Relaxed structures: GaAl3P2Sb2

In GaAl3P2Sb2, one Sb atom in 12 (site 2 of 2) was replaced by Ge, Sn or Te. All runs used one cell of 48 atoms, in which the atoms and the lattice relaxed.

GaAl3P2Sb2 (Cm), relaxed in r2SCAN+rVV10+SOC:
{"group": "Cm", "cell": {"a": 13.552, "b": 4.1, "c": 7.109, "beta": 100.06}, "sites": [["Al", "2a", 0.0084, 0, 0.9767], ["Al", "2a", 0.2375, 0, 0.726], ["Al", "2a", 0.4924, 0, 0.5187], ["Ga", "2a", 0.262, 0.5, 0.2762], ["P", "2a", 0.0583, 0, 0.6741], ["P", "2a", 0.3144, 0, 0.4484], ["Sb", "2a", 0.066, 0.5, 0.1964], ["Sb", "2a", 0.311, 0.5, 0.9335]]}

Ge substituting for Sb (site 2 of 2) in GaAl3P2Sb2 (Cm), 1 in 12, relaxed in r2SCAN:
48
Lattice="-5.5678 6.0833 -7.0533 -5.5678 -6.0833 -7.0533 -8.0189 -6.0833 7.0347" pbc="T T T"
Al -11.873 -2.043 -10.458
P -11.164 0 -9.359
P -11.145 -4.064 -9.344
Al -8.8 0 -9.002
Al -8.773 -4.198 -8.925
Sb -14.846 -4.047 -7.514
Sb -8.05 -2.056 -7.511
Sb -8.05 2.056 -7.511
Al -12.221 -4.071 -7.241
Al -12.217 0 -7.243
Sb -11.66 -6.083 -5.665
Sb -4.925 -4.083 -5.676
Sb -11.699 -2.033 -5.673
Sb -4.915 0 -5.657
Sb -4.925 4.083 -5.676
Ga -9.045 -6.083 -5.274
Ga -15.958 -4.047 -5.112
Ga -9.135 -2.034 -5.102
Ga -9.135 2.034 -5.102
P -8.63 -8.093 -3.914
P -15.426 -6.083 -3.903
P -8.63 -4.073 -3.914
P -8.646 0 -3.879
Al -13.09 -6.083 -3.426
Al -6.305 -4.04 -3.405
Al -13.11 -2.018 -3.416
Al -6.315 0 -3.386
P -12.39 -8.114 -2.313
P -12.39 -4.053 -2.313
P -5.577 -2.019 -2.29
P -12.411 0 -2.293
Al -10.018 -8.107 -1.978
Al -10.018 -4.059 -1.978
Al -3.205 -1.885 -1.872
Al -10.047 0 -1.941
Sb -9.275 -6.083 -0.467
Sb -9.278 -2.036 -0.461
Ge -2.466 0 -0.451
Al -13.447 -8.117 -0.197
Al -13.447 -4.049 -0.197
Al -6.653 -2.012 -0.188
Sb -6.131 -4.051 1.38
Ga -10.369 -6.083 1.941
Ga -10.39 -2.036 1.941
P -9.877 -8.105 3.177
P -9.877 -4.062 3.177
Al -7.542 -4.065 3.637
Al -8.05 -6.083 6.815

Ge substituting for Sb (site 2 of 2) in GaAl3P2Sb2 (Cm), 1 in 12, relaxed in PBEsol:
48
Lattice="-5.5538 6.0624 -7.0344 -5.5538 -6.0624 -7.0344 -7.9968 -6.0624 7.0144" pbc="T T T"
Al -11.848 -2.036 -10.431
P -11.113 -4.048 -9.328
P -11.136 0 -9.343
Al -8.78 0 -8.977
Al -8.752 -4.186 -8.899
Sb -14.805 -4.032 -7.49
Sb -8.029 -2.05 -7.491
Sb -8.029 2.05 -7.491
Al -12.183 -4.059 -7.228
Al -12.181 0 -7.229
Sb -4.912 -4.073 -5.659
Sb -11.667 -2.027 -5.655
Sb -4.912 4.073 -5.659
Sb -11.625 -6.062 -5.644
Sb -4.902 0 -5.637
Ga -9.018 -6.062 -5.253
Ga -15.916 -4.033 -5.095
Ga -9.107 -2.027 -5.087
Ga -9.107 2.027 -5.087
P -8.611 -8.063 -3.906
P -15.389 -6.062 -3.896
P -8.611 -4.062 -3.906
P -8.626 0 -3.872
Al -13.062 -6.062 -3.416
Al -6.294 -4.027 -3.396
Al -13.081 -2.011 -3.407
Al -6.303 0 -3.375
P -12.358 -8.086 -2.315
P -12.358 -4.038 -2.315
P -5.559 -2.014 -2.293
P -12.375 0 -2.295
Al -9.994 -8.079 -1.974
Al -9.994 -4.046 -1.974
Al -3.198 -1.877 -1.864
Al -10.019 0 -1.937
Sb -9.25 -6.062 -0.461
Sb -9.251 -2.03 -0.456
Ge -2.461 0 -0.445
Al -13.407 -8.09 -0.2
Al -13.407 -4.035 -0.2
Al -6.629 -2.004 -0.193
Sb -6.113 -4.036 1.379
Ga -10.34 -6.062 1.941
Ga -10.362 -2.029 1.939
P -9.855 -8.078 3.167
P -9.855 -4.046 3.167
Al -7.527 -4.051 3.627
Al -8.024 -6.062 6.788

Ge substituting for Sb (site 2 of 2) in GaAl3P2Sb2 (Cm), 1 in 12, relaxed in r2SCAN+rVV10+SOC:
48
Lattice="-5.5524 6.0651 -7.0336 -5.5524 -6.0651 -7.0336 -7.9972 -6.0651 7.0155" pbc="T T T"
Al -11.841 -2.037 -10.43
P -11.113 -4.051 -9.32
P -11.134 0 -9.335
Al -8.777 0 -8.976
Al -8.749 -4.187 -8.898
Sb -14.805 -4.035 -7.491
Sb -8.028 -2.049 -7.489
Sb -8.028 2.049 -7.489
Al -12.185 -4.059 -7.222
Al -12.182 0 -7.223
Sb -4.91 -4.073 -5.66
Sb -11.666 -2.027 -5.656
Sb -4.91 4.073 -5.66
Sb -11.626 -6.065 -5.648
Sb -4.9 0 -5.639
Ga -9.018 -6.065 -5.258
Ga -15.913 -4.035 -5.096
Ga -9.108 -2.027 -5.087
Ga -9.108 2.027 -5.087
P -8.607 -8.068 -3.904
P -15.385 -6.065 -3.893
P -8.607 -4.063 -3.904
P -8.623 0 -3.868
Al -13.055 -6.065 -3.417
Al -6.288 -4.029 -3.397
Al -13.075 -2.012 -3.407
Al -6.298 0 -3.377
P -12.357 -8.09 -2.309
P -12.357 -4.04 -2.309
P -5.561 -2.014 -2.287
P -12.377 0 -2.288
Al -9.992 -8.083 -1.973
Al -9.992 -4.048 -1.973
Al -3.197 -1.879 -1.864
Al -10.02 0 -1.935
Sb -9.25 -6.065 -0.463
Sb -9.252 -2.031 -0.457
Ge -2.461 0 -0.448
Al -13.409 -8.094 -0.196
Al -13.409 -4.037 -0.196
Al -6.633 -2.006 -0.188
Sb -6.113 -4.038 1.378
Ga -10.34 -6.065 1.938
Ga -10.361 -2.03 1.937
P -9.852 -8.081 3.168
P -9.852 -4.049 3.168
Al -7.523 -4.053 3.626
Al -8.029 -6.065 6.795

Sn substituting for Sb (site 2 of 2) in GaAl3P2Sb2 (Cm), 1 in 12, relaxed in r2SCAN:
48
Lattice="-5.5892 6.0982 -7.0839 -5.5892 -6.0982 -7.0839 -8.0422 -6.0982 7.0592" pbc="T T T"
Al -11.939 -2.031 -10.509
P -11.232 -4.064 -9.405
P -11.216 0 -9.389
Al -8.863 -4.133 -9.088
Al -8.844 0 -9.039
Sb -14.894 -4.074 -7.556
Sb -8.081 -2.08 -7.539
Sb -8.081 2.08 -7.539
Al -12.264 -4.08 -7.262
Al -12.269 0 -7.262
Sb -11.737 -6.098 -5.686
Sb -4.916 -4.077 -5.678
Sb -11.748 -2.038 -5.709
Sb -4.933 0 -5.7
Sb -4.916 4.077 -5.678
Ga -9.157 -6.098 -5.151
Ga -15.985 -4.066 -5.148
Ga -9.188 -2.049 -5.123
Ga -9.188 2.049 -5.123
P -8.686 -8.129 -3.89
P -15.482 -6.098 -3.909
P -8.686 -4.067 -3.89
P -8.666 0 -3.933
Al -13.143 -6.098 -3.431
Al -6.35 -4.068 -3.425
Al -13.137 -2.024 -3.433
Al -6.341 0 -3.433
P -12.436 -8.136 -2.319
P -12.436 -4.06 -2.319
P -5.643 -2.034 -2.321
P -12.396 0 -2.334
Al -3.274 -1.965 -2.004
Al -10.035 0 -1.971
Al -10.062 -8.143 -1.945
Al -10.062 -4.053 -1.945
Sb -9.309 -6.098 -0.488
Sb -9.305 -2.024 -0.473
Sn -2.439 0 -0.406
Al -13.487 -8.149 -0.198
Al -13.487 -4.047 -0.198
Al -6.675 -2.018 -0.178
Al -13.47 0 -0.222
Sb -6.159 -4.06 1.375
Ga -10.398 -6.098 1.913
Ga -10.396 -2.032 1.936
P -9.884 -8.126 3.147
P -9.884 -4.071 3.147
Al -7.548 -4.074 3.651

Sn substituting for Sb (site 2 of 2) in GaAl3P2Sb2 (Cm), 1 in 12, relaxed in PBEsol:
48
Lattice="-5.5757 6.0757 -7.0671 -5.5757 -6.0757 -7.0671 -8.0188 -6.0757 7.0394" pbc="T T T"
Al -11.915 -2.021 -10.484
P -11.205 -4.048 -9.392
P -11.186 0 -9.374
Al -8.843 -4.127 -9.067
Al -8.822 0 -9.012
Sb -14.854 -4.061 -7.534
Sb -8.061 -2.08 -7.521
Sb -8.061 2.08 -7.521
Al -12.227 -4.066 -7.251
Al -12.233 0 -7.25
Sb -11.704 -6.076 -5.669
Sb -4.902 -4.064 -5.661
Sb -11.717 -2.031 -5.695
Sb -4.921 0 -5.684
Sb -4.902 4.064 -5.661
Ga -9.132 -6.076 -5.131
Ga -15.941 -4.053 -5.132
Ga -9.163 -2.042 -5.111
Ga -9.163 2.042 -5.111
P -8.668 -8.099 -3.882
P -15.444 -6.076 -3.9
P -8.668 -4.053 -3.882
P -8.645 0 -3.932
Al -13.114 -6.076 -3.423
Al -6.339 -4.054 -3.417
Al -13.107 -2.016 -3.426
Al -6.328 0 -3.427
P -12.403 -8.107 -2.323
P -12.403 -4.045 -2.323
P -5.629 -2.027 -2.325
P -12.357 0 -2.341
Al -3.268 -1.948 -2
Al -10.004 0 -1.972
Al -10.039 -8.115 -1.94
Al -10.039 -4.036 -1.94
Sb -9.283 -6.076 -0.487
Sb -9.279 -2.015 -0.467
Sn -2.427 0 -0.397
Al -13.448 -8.121 -0.204
Al -13.448 -4.031 -0.204
Al -6.651 -2.01 -0.184
Al -13.424 0 -0.233
Sb -6.141 -4.044 1.373
Ga -10.368 -6.076 1.909
Ga -10.365 -2.023 1.935
P -9.859 -8.095 3.135
P -9.859 -4.056 3.135
Al -7.531 -4.06 3.641

Sn substituting for Sb (site 2 of 2) in GaAl3P2Sb2 (Cm), 1 in 12, relaxed in r2SCAN+rVV10+SOC:
48
Lattice="-5.5735 6.0795 -7.064 -5.5735 -6.0795 -7.064 -8.0203 -6.0795 7.0399" pbc="T T T"
Al -11.906 -2.024 -10.48
P -11.201 -4.051 -9.381
P -11.184 0 -9.365
Al -8.838 -4.122 -9.06
Al -8.819 0 -9.011
Sb -14.853 -4.062 -7.532
Sb -8.059 -2.075 -7.516
Sb -8.059 2.075 -7.516
Al -12.228 -4.068 -7.243
Al -12.233 0 -7.243
Sb -11.703 -6.08 -5.668
Sb -4.9 -4.065 -5.661
Sb -11.714 -2.032 -5.692
Sb -4.918 0 -5.682
Sb -4.9 4.065 -5.661
Ga -9.131 -6.08 -5.135
Ga -15.94 -4.054 -5.131
Ga -9.162 -2.043 -5.109
Ga -9.162 2.043 -5.109
P -8.663 -8.104 -3.879
P -15.44 -6.08 -3.897
P -8.663 -4.055 -3.879
P -8.643 0 -3.924
Al -13.108 -6.08 -3.421
Al -6.333 -4.056 -3.417
Al -13.102 -2.018 -3.424
Al -6.324 0 -3.424
P -12.402 -8.111 -2.314
P -12.402 -4.048 -2.314
P -5.627 -2.028 -2.317
P -12.361 0 -2.331
Al -3.264 -1.957 -1.996
Al -10.007 0 -1.966
Al -10.036 -8.118 -1.939
Al -10.036 -4.041 -1.939
Sb -9.283 -6.08 -0.484
Sb -9.279 -2.017 -0.468
Sn -2.433 0 -0.402
Al -13.449 -8.124 -0.197
Al -13.449 -4.035 -0.197
Al -6.654 -2.012 -0.179
Al -13.432 0 -0.223
Sb -6.141 -4.048 1.372
Ga -10.368 -6.08 1.91
Ga -10.366 -2.025 1.933
P -9.858 -8.101 3.138
P -9.858 -4.058 3.138
Al -7.529 -4.062 3.64

Te substituting for Sb (site 2 of 2) in GaAl3P2Sb2 (Cm), 1 in 12, relaxed in r2SCAN:
48
Lattice="-5.5271 6.1844 -7.0405 -5.5271 -6.1844 -7.0405 -8.0056 -6.1844 7.0578" pbc="T T T"
Al -11.785 -2.06 -10.414
P -11.1 -4.135 -9.323
P -11.1 0 -9.323
Al -8.738 -4.07 -9.026
Al -8.732 0 -8.977
Sb -14.777 -4.126 -7.507
Sb -8.011 -2.066 -7.504
Sb -8.011 2.066 -7.504
Al -12.15 -4.115 -7.191
Al -12.155 0 -7.196
Sb -11.647 -6.184 -5.66
Sb -4.888 -4.109 -5.659
Sb -11.648 -2.057 -5.65
Sb -4.886 0 -5.665
Sb -4.888 4.109 -5.659
Ga -15.837 -4.135 -5.077
Ga -9.084 -2.051 -5.074
Ga -9.084 2.051 -5.074
Ga -9.123 -6.184 -4.942
P -8.587 -8.272 -3.861
P -15.364 -6.184 -3.865
P -8.587 -4.097 -3.861
P -8.606 0 -3.872
Al -13.034 -6.184 -3.376
Al -6.258 -4.125 -3.374
Al -13.037 -2.069 -3.38
Al -6.277 0 -3.395
P -12.343 -8.245 -2.284
P -12.343 -4.123 -2.284
P -5.573 -2.049 -2.282
P -12.363 0 -2.282
Al -3.211 -2.114 -1.986
Al -9.977 -8.249 -1.918
Al -9.977 -4.119 -1.918
Al -9.982 0 -1.923
Sb -9.252 -6.184 -0.471
Sb -9.25 -2.059 -0.467
Te -2.494 0 -0.481
Al -13.388 -8.24 -0.157
Al -13.388 -4.129 -0.157
Al -6.623 -2.07 -0.151
Al -13.328 0 -0.128
Sb -6.12 -4.127 1.39
Ga -10.322 -6.184 1.951
Ga -10.31 -2.049 1.963
P -9.837 -8.24 3.155
P -9.837 -4.129 3.155
Al -7.51 -4.115 3.66

Te substituting for Sb (site 2 of 2) in GaAl3P2Sb2 (Cm), 1 in 12, relaxed in PBEsol:
48
Lattice="-5.513 6.1675 -7.017 -5.513 -6.1675 -7.017 -7.9797 -6.1675 7.0299" pbc="T T T"
Al -11.755 -2.055 -10.375
P -11.071 -4.125 -9.299
P -11.068 0 -9.3
Al -8.717 -4.059 -8.994
Al -8.709 0 -8.949
Sb -14.737 -4.113 -7.482
Sb -7.988 -2.058 -7.475
Sb -7.988 2.058 -7.475
Al -12.114 -4.101 -7.172
Al -12.115 0 -7.176
Sb -11.617 -6.167 -5.643
Sb -4.874 -4.095 -5.635
Sb -11.613 -2.051 -5.63
Sb -4.872 0 -5.641
Sb -4.874 4.095 -5.635
Ga -15.791 -4.122 -5.059
Ga -9.056 -2.045 -5.055
Ga -9.056 2.045 -5.055
Ga -9.098 -6.167 -4.93
P -8.562 -8.249 -3.858
P -15.322 -6.167 -3.863
P -8.562 -4.086 -3.858
P -8.587 0 -3.861
Al -13 -6.167 -3.365
Al -6.242 -4.113 -3.358
Al -13.004 -2.064 -3.369
Al -6.265 0 -3.38
P -12.306 -8.222 -2.29
P -12.306 -4.113 -2.29
P -5.558 -2.042 -2.282
P -12.331 0 -2.285
Al -3.204 -2.108 -1.977
Al -9.95 -8.225 -1.918
Al -9.95 -4.11 -1.918
Al -9.961 0 -1.917
Sb -9.224 -6.167 -0.47
Sb -9.224 -2.055 -0.465
Te -2.487 0 -0.471
Al -13.341 -8.216 -0.164
Al -13.341 -4.119 -0.164
Al -6.601 -2.066 -0.155
Al -13.285 0 -0.129
Sb -6.1 -4.117 1.387
Ga -10.288 -6.167 1.944
Ga -10.278 -2.046 1.958
P -9.809 -8.216 3.136
P -9.809 -4.119 3.136
Al -7.491 -4.104 3.648

Te substituting for Sb (site 2 of 2) in GaAl3P2Sb2 (Cm), 1 in 12, relaxed in r2SCAN+rVV10+SOC:
48
Lattice="-5.5106 6.1669 -7.019 -5.5106 -6.1669 -7.019 -7.9813 -6.1669 7.036" pbc="T T T"
Al -11.75 -2.055 -10.383
P -11.068 -4.124 -9.297
P -11.067 0 -9.298
Al -8.713 -4.059 -8.997
Al -8.706 0 -8.949
Sb -14.733 -4.114 -7.481
Sb -7.987 -2.06 -7.478
Sb -7.987 2.06 -7.478
Al -12.112 -4.103 -7.17
Al -12.116 0 -7.175
Sb -11.61 -6.167 -5.642
Sb -4.872 -4.097 -5.64
Sb -11.611 -2.051 -5.632
Sb -4.871 0 -5.646
Sb -4.872 4.097 -5.64
Ga -15.789 -4.123 -5.06
Ga -9.055 -2.045 -5.058
Ga -9.055 2.045 -5.058
Ga -9.093 -6.167 -4.927
P -8.562 -8.249 -3.853
P -15.319 -6.167 -3.856
P -8.562 -4.085 -3.853
P -8.583 0 -3.861
Al -12.995 -6.167 -3.367
Al -6.239 -4.112 -3.364
Al -12.999 -2.063 -3.371
Al -6.259 0 -3.385
P -12.306 -8.222 -2.282
P -12.306 -4.112 -2.282
P -5.558 -2.043 -2.278
P -12.328 0 -2.278
Al -3.203 -2.108 -1.978
Al -9.948 -8.226 -1.913
Al -9.948 -4.108 -1.913
Al -9.955 0 -1.916
Sb -9.224 -6.167 -0.467
Sb -9.222 -2.053 -0.462
Te -2.487 0 -0.474
Al -13.344 -8.216 -0.158
Al -13.344 -4.117 -0.158
Al -6.601 -2.064 -0.151
Al -13.285 0 -0.127
Sb -6.101 -4.116 1.387
Ga -10.29 -6.167 1.946
Ga -10.278 -2.044 1.959
P -9.809 -8.216 3.144
P -9.809 -4.118 3.144
Al -7.489 -4.104 3.648
